Relaxed structures: BaFe2P2

In BaFe2P2, every Ba atom was replaced by Ca, Sr or La. Each began in the structure of BaFe2P2, and the atoms and the lattice relaxed within its symmetry.

BaFe2P2 (I4/mmm), relaxed in PBE (GPAW):
{"group": "I4/mmm", "cell": {"a": 3.833, "c": 12.362}, "sites": [["Ba", "2a", 0, 0, 0], ["Fe", "4d", 0, 0.5, 0.25], ["P", "4e", 0, 0, 0.3397]]}

BaFe2P2 (I4/mmm), relaxed in r2SCAN (VASP):
{"group": "I4/mmm", "cell": {"a": 3.79, "c": 12.345}, "sites": [["Ba", "2a", 0, 0, 0], ["Fe", "4d", 0, 0.5, 0.25], ["P", "4e", 0, 0, 0.3377]]}

SrFe2P2 (I4/mmm), relaxed in PBE (GPAW):
{"group": "I4/mmm", "cell": {"a": 3.824, "c": 11.423}, "sites": [["Fe", "4d", 0, 0.5, 0.25], ["P", "4e", 0, 0, 0.3468], ["Sr", "2a", 0, 0, 0]]}

SrFe2P2 (I4/mmm), relaxed in r2SCAN (VASP):
{"group": "I4/mmm", "cell": {"a": 3.786, "c": 11.403}, "sites": [["Fe", "4d", 0, 0.5, 0.25], ["P", "4e", 0, 0, 0.3443], ["Sr", "2a", 0, 0, 0]]}

LaFe2P2 (I4/mmm), relaxed in r2SCAN (VASP):
{"group": "I4/mmm", "cell": {"a": 3.792, "c": 10.99}, "sites": [["Fe", "4d", 0, 0.5, 0.25], ["La", "2a", 0, 0, 0], ["P", "4e", 0, 0, 0.3479]]}

CaFe2P2 (I4/mmm), held on the lattice of BaFe2P2, relaxed in PBEsol (VASP):
{"group": "I4/mmm", "cell": {"a": 3.774, "c": 12.072}, "sites": [["Ca", "2a", 0, 0, 0], ["Fe", "4d", 0, 0.5, 0.25], ["P", "4e", 0, 0, 0.3439]]}

CaFe2P2 (I4/mmm), held on the lattice of BaFe2P2, relaxed in PBE (GPAW):
{"group": "I4/mmm", "cell": {"a": 3.833, "c": 12.361}, "sites": [["Ca", "2a", 0, 0, 0], ["Fe", "4d", 0, 0.5, 0.25], ["P", "4e", 0, 0, 0.3435]]}

CaFe2P2 (I4/mmm), held on the lattice of BaFe2P2, relaxed in r2SCAN (VASP):
{"group": "I4/mmm", "cell": {"a": 3.79, "c": 12.344}, "sites": [["Ca", "2a", 0, 0, 0], ["Fe", "4d", 0, 0.5, 0.25], ["P", "4e", 0, 0, 0.3414]]}
